Relaxed structures: Al2PAs

In Al2PAs, one P atom in 12 (site 3 of 3) was replaced by C, S or Se. All runs used one cell of 48 atoms, in which the atoms and the lattice relaxed.

Al2PAs (P3m1), relaxed in r2SCAN+D3(BJ):
{"group": "P3m1", "cell": {"a": 3.928, "c": 19.229}, "sites": [["Al", "1a", 0, 0, 0.0053], ["Al", "1a", 0, 0, 0.5008], ["Al", "1b", "1/3", "2/3", 0.3295], ["Al", "1b", "1/3", "2/3", 0.8341], ["Al", "1c", "2/3", "1/3", 0.1674], ["Al", "1c", "2/3", "1/3", 0.6628], ["As", "1a", 0, 0, 0.3738], ["As", "1a", 0, 0, 0.8782], ["As", "1b", "1/3", "2/3", 0.7071], ["P", "1b", "1/3", "2/3", 0.2066], ["P", "1c", "2/3", "1/3", 0.0444], ["P", "1c", "2/3", "1/3", 0.5399]]}

C substituting for P (site 3 of 3) in Al2PAs (P3m1), 1 in 12, relaxed in r2SCAN:
{"group": "P3m1", "cell": {"a": 7.821, "c": 19.237}, "sites": [["Al", "1a", 0, 0, 0.3373], ["Al", "1a", 0, 0, 0.8508], ["Al", "1b", "1/3", "2/3", 0.1586], ["Al", "1b", "1/3", "2/3", 0.6735], ["Al", "1c", "2/3", "1/3", 0.5006], ["Al", "1c", "2/3", "1/3", 0.9903], ["Al", "3d", 0.002, 0.501, 0.3364], ["Al", "3d", 0.1441, 0.2881, 0.9866], ["Al", "3d", 0.1667, 0.3335, 0.4998], ["Al", "3d", 0.3307, 0.1654, 0.6751], ["Al", "3d", 0.3317, 0.1658, 0.1647], ["Al", "3d", 0.5013, 0.0027, 0.8351], ["As", "1b", "1/3", "2/3", 0.288], ["As", "1c", "2/3", "1/3", 0.1197], ["As", "1c", "2/3", "1/3", 0.6289], ["As", "3d", 0.1643, 0.3286, 0.1162], ["As", "3d", 0.1665, 0.3331, 0.627], ["As", "3d", 0.3332, 0.1666, 0.292], ["C", "1a", 0, 0, 0.9547], ["P", "1a", 0, 0, 0.4603], ["P", "1b", "1/3", "2/3", 0.7952], ["P", "3d", 0.0002, 0.5001, 0.4599], ["P", "3d", 0.0043, 0.5021, 0.9571], ["P", "3d", 0.3265, 0.1633, 0.7973]]}

C substituting for P (site 3 of 3) in Al2PAs (P3m1), 1 in 12, relaxed in LDA:
{"group": "P3m1", "cell": {"a": 7.752, "c": 19.072}, "sites": [["Al", "1a", 0, 0, 0.3373], ["Al", "1a", 0, 0, 0.851], ["Al", "1b", "1/3", "2/3", 0.1581], ["Al", "1b", "1/3", "2/3", 0.6738], ["Al", "1c", "2/3", "1/3", 0.5008], ["Al", "1c", "2/3", "1/3", 0.9899], ["Al", "3d", 0.0023, 0.5011, 0.3364], ["Al", "3d", 0.1438, 0.2876, 0.9863], ["Al", "3d", 0.1667, 0.3335, 0.4998], ["Al", "3d", 0.3306, 0.1653, 0.6754], ["Al", "3d", 0.3316, 0.1658, 0.1645], ["Al", "3d", 0.5014, 0.0027, 0.8354], ["As", "1b", "1/3", "2/3", 0.2874], ["As", "1c", "2/3", "1/3", 0.1193], ["As", "1c", "2/3", "1/3", 0.6291], ["As", "3d", 0.1643, 0.3285, 0.1157], ["As", "3d", 0.1666, 0.3331, 0.627], ["As", "3d", 0.3333, 0.1666, 0.2918], ["C", "1a", 0, 0, 0.9547], ["P", "1a", 0, 0, 0.4603], ["P", "1b", "1/3", "2/3", 0.7956], ["P", "3d", 0.0001, 0.5001, 0.4599], ["P", "3d", 0.0055, 0.5027, 0.9576], ["P", "3d", 0.3259, 0.1629, 0.7977]]}

C substituting for P (site 3 of 3) in Al2PAs (P3m1), 1 in 12, relaxed in r2SCAN+D3(BJ):
{"group": "P3m1", "cell": {"a": 7.786, "c": 19.156}, "sites": [["Al", "1a", 0, 0, 0.3372], ["Al", "1a", 0, 0, 0.8509], ["Al", "1b", "1/3", "2/3", 0.1586], ["Al", "1b", "1/3", "2/3", 0.6735], ["Al", "1c", "2/3", "1/3", 0.5006], ["Al", "1c", "2/3", "1/3", 0.9902], ["Al", "3d", 0.002, 0.501, 0.3363], ["Al", "3d", 0.1441, 0.2882, 0.9866], ["Al", "3d", 0.1667, 0.3335, 0.4998], ["Al", "3d", 0.3307, 0.1654, 0.6752], ["Al", "3d", 0.3316, 0.1658, 0.1647], ["Al", "3d", 0.5013, 0.0026, 0.8352], ["As", "1b", "1/3", "2/3", 0.2879], ["As", "1c", "2/3", "1/3", 0.1196], ["As", "1c", "2/3", "1/3", 0.6289], ["As", "3d", 0.1644, 0.3288, 0.1161], ["As", "3d", 0.1665, 0.3331, 0.6269], ["As", "3d", 0.3332, 0.1666, 0.2919], ["C", "1a", 0, 0, 0.9548], ["P", "1a", 0, 0, 0.4603], ["P", "1b", "1/3", "2/3", 0.7953], ["P", "3d", 0.0001, 0.5001, 0.4599], ["P", "3d", 0.0047, 0.5023, 0.9573], ["P", "3d", 0.3263, 0.1632, 0.7974]]}

S substituting for P (site 3 of 3) in Al2PAs (P3m1), 1 in 12, relaxed in r2SCAN:
{"group": "P3m1", "cell": {"a": 7.89, "c": 19.247}, "sites": [["Al", "1a", 0, 0, 0.3374], ["Al", "1a", 0, 0, 0.8303], ["Al", "1b", "1/3", "2/3", 0.1647], ["Al", "1b", "1/3", "2/3", 0.6701], ["Al", "1c", "2/3", "1/3", 0.4995], ["Al", "1c", "2/3", "1/3", 0.9951], ["Al", "3d", 0.0002, 0.5001, 0.3372], ["Al", "3d", 0.0016, 0.5008, 0.8317], ["Al", "3d", 0.1667, 0.3334, 0.4992], ["Al", "3d", 0.172, 0.344, 0.9951], ["Al", "3d", 0.3323, 0.1662, 0.6708], ["Al", "3d", 0.3343, 0.1671, 0.1661], ["As", "1b", "1/3", "2/3", 0.2921], ["As", "1c", "2/3", "1/3", 0.1218], ["As", "1c", "2/3", "1/3", 0.6276], ["As", "3d", 0.1657, 0.3313, 0.1212], ["As", "3d", 0.1666, 0.3332, 0.6266], ["As", "3d", 0.3332, 0.1666, 0.293], ["P", "1a", 0, 0, 0.4603], ["P", "1b", "1/3", "2/3", 0.7933], ["P", "3d", 0.3328, 0.1664, 0.7947], ["P", "3d", 0.5, 0, 0.4603], ["P", "3d", 0.5008, 0.0016, 0.9548], ["S", "1a", 0, 0, 0.9557]]}

S substituting for P (site 3 of 3) in Al2PAs (P3m1), 1 in 12, relaxed in LDA:
{"group": "P3m1", "cell": {"a": 7.824, "c": 19.079}, "sites": [["Al", "1a", 0, 0, 0.3375], ["Al", "1a", 0, 0, 0.8305], ["Al", "1b", "1/3", "2/3", 0.1646], ["Al", "1b", "1/3", "2/3", 0.6698], ["Al", "1c", "2/3", "1/3", 0.4994], ["Al", "1c", "2/3", "1/3", 0.9952], ["Al", "3d", 0, 0.5, 0.3373], ["Al", "3d", 0.0017, 0.5009, 0.8315], ["Al", "3d", 0.1669, 0.3337, 0.4991], ["Al", "3d", 0.1714, 0.3428, 0.9948], ["Al", "3d", 0.3321, 0.166, 0.6708], ["Al", "3d", 0.3342, 0.1671, 0.1663], ["As", "1b", "1/3", "2/3", 0.2921], ["As", "1c", "2/3", "1/3", 0.1218], ["As", "1c", "2/3", "1/3", 0.6276], ["As", "3d", 0.1655, 0.331, 0.1212], ["As", "3d", 0.1666, 0.3332, 0.6265], ["As", "3d", 0.3331, 0.1665, 0.2931], ["P", "1a", 0, 0, 0.4605], ["P", "1b", "1/3", "2/3", 0.7931], ["P", "3d", 0, 0.5, 0.4605], ["P", "3d", 0.3329, 0.1664, 0.7948], ["P", "3d", 0.501, 0.002, 0.9547], ["S", "1a", 0, 0, 0.9558]]}

S substituting for P (site 3 of 3) in Al2PAs (P3m1), 1 in 12, relaxed in r2SCAN+D3(BJ):
{"group": "P3m1", "cell": {"a": 7.856, "c": 19.16}, "sites": [["Al", "1a", 0, 0, 0.3374], ["Al", "1a", 0, 0, 0.8303], ["Al", "1b", "1/3", "2/3", 0.1645], ["Al", "1b", "1/3", "2/3", 0.6702], ["Al", "1c", "2/3", "1/3", 0.4996], ["Al", "1c", "2/3", "1/3", 0.995], ["Al", "3d", 0.0003, 0.5002, 0.3372], ["Al", "3d", 0.0015, 0.5008, 0.8316], ["Al", "3d", 0.1667, 0.3333, 0.4992], ["Al", "3d", 0.1719, 0.3438, 0.9949], ["Al", "3d", 0.3323, 0.1662, 0.6709], ["Al", "3d", 0.3343, 0.1671, 0.1661], ["As", "1b", "1/3", "2/3", 0.292], ["As", "1c", "2/3", "1/3", 0.1217], ["As", "1c", "2/3", "1/3", 0.6276], ["As", "3d", 0.1656, 0.3312, 0.1211], ["As", "3d", 0.1666, 0.3332, 0.6266], ["As", "3d", 0.3332, 0.1666, 0.293], ["P", "1a", 0, 0, 0.4604], ["P", "1b", "1/3", "2/3", 0.7933], ["P", "3d", 0.3328, 0.1664, 0.7948], ["P", "3d", 0.5, 0, 0.4604], ["P", "3d", 0.5009, 0.0017, 0.9548], ["S", "1a", 0, 0, 0.9557]]}

Se substituting for P (site 3 of 3) in Al2PAs (P3m1), 1 in 12, relaxed in r2SCAN:
{"group": "P3m1", "cell": {"a": 7.902, "c": 19.292}, "sites": [["Al", "1a", 0, 0, 0.3374], ["Al", "1a", 0, 0, 0.8254], ["Al", "1b", "1/3", "2/3", 0.1669], ["Al", "1b", "1/3", "2/3", 0.67], ["Al", "1c", "2/3", "1/3", 0.4992], ["Al", "1c", "2/3", "1/3", 0.9953], ["Al", "3d", 0.0016, 0.5008, 0.8313], ["Al", "3d", 0.1665, 0.333, 0.499], ["Al", "3d", 0.177, 0.3541, 0.9971], ["Al", "3d", 0.3334, 0.1667, 0.6699], ["Al", "3d", 0.3347, 0.1673, 0.1665], ["Al", "3d", 0.5, 0, 0.3375], ["As", "1b", "1/3", "2/3", 0.2935], ["As", "1c", "2/3", "1/3", 0.1218], ["As", "1c", "2/3", "1/3", 0.6265], ["As", "3d", 0.1665, 0.333, 0.1226], ["As", "3d", 0.1667, 0.3333, 0.6263], ["As", "3d", 0.3334, 0.1667, 0.2932], ["P", "1a", 0, 0, 0.4602], ["P", "1b", "1/3", "2/3", 0.793], ["P", "3d", 0.3346, 0.1673, 0.7934], ["P", "3d", 0.5001, 0.0001, 0.4603], ["P", "3d", 0.5011, 0.0022, 0.9546], ["Se", "1a", 0, 0, 0.9558]]}

Se substituting for P (site 3 of 3) in Al2PAs (P3m1), 1 in 12, relaxed in LDA:
{"group": "P3m1", "cell": {"a": 7.836, "c": 19.119}, "sites": [["Al", "1a", 0, 0, 0.3376], ["Al", "1a", 0, 0, 0.8254], ["Al", "1b", "1/3", "2/3", 0.167], ["Al", "1b", "1/3", "2/3", 0.6696], ["Al", "1c", "2/3", "1/3", 0.4989], ["Al", "1c", "2/3", "1/3", 0.9954], ["Al", "3d", 0.0019, 0.5009, 0.8311], ["Al", "3d", 0.1667, 0.3334, 0.4989], ["Al", "3d", 0.1766, 0.3532, 0.9968], ["Al", "3d", 0.3333, 0.1667, 0.6698], ["Al", "3d", 0.3346, 0.1673, 0.1666], ["Al", "3d", 0.5002, 0.0003, 0.3377], ["As", "1b", "1/3", "2/3", 0.2937], ["As", "1c", "2/3", "1/3", 0.1219], ["As", "1c", "2/3", "1/3", 0.6263], ["As", "3d", 0.1665, 0.3329, 0.1226], ["As", "3d", 0.1666, 0.3332, 0.6263], ["As", "3d", 0.3333, 0.1666, 0.2933], ["P", "1a", 0, 0, 0.4604], ["P", "1b", "1/3", "2/3", 0.7928], ["P", "3d", 0, 0.5, 0.4605], ["P", "3d", 0.3349, 0.1674, 0.7935], ["P", "3d", 0.5012, 0.0025, 0.9544], ["Se", "1a", 0, 0, 0.9558]]}

Se substituting for P (site 3 of 3) in Al2PAs (P3m1), 1 in 12, relaxed in r2SCAN+D3(BJ):
{"group": "P3m1", "cell": {"a": 7.868, "c": 19.206}, "sites": [["Al", "1a", 0, 0, 0.3374], ["Al", "1a", 0, 0, 0.8255], ["Al", "1b", "1/3", "2/3", 0.1668], ["Al", "1b", "1/3", "2/3", 0.6699], ["Al", "1c", "2/3", "1/3", 0.4992], ["Al", "1c", "2/3", "1/3", 0.9951], ["Al", "3d", 0.0016, 0.5008, 0.8313], ["Al", "3d", 0.1665, 0.333, 0.499], ["Al", "3d", 0.177, 0.3539, 0.997], ["Al", "3d", 0.3334, 0.1667, 0.6699], ["Al", "3d", 0.3347, 0.1674, 0.1665], ["Al", "3d", 0.5, 0, 0.3376], ["As", "1b", "1/3", "2/3", 0.2935], ["As", "1c", "2/3", "1/3", 0.1217], ["As", "1c", "2/3", "1/3", 0.6265], ["As", "3d", 0.1664, 0.3329, 0.1226], ["As", "3d", 0.1667, 0.3333, 0.6263], ["As", "3d", 0.3334, 0.1667, 0.2932], ["P", "1a", 0, 0, 0.4602], ["P", "1b", "1/3", "2/3", 0.793], ["P", "3d", 0.3346, 0.1673, 0.7934], ["P", "3d", 0.5001, 0.0001, 0.4604], ["P", "3d", 0.5012, 0.0023, 0.9546], ["Se", "1a", 0, 0, 0.9559]]}
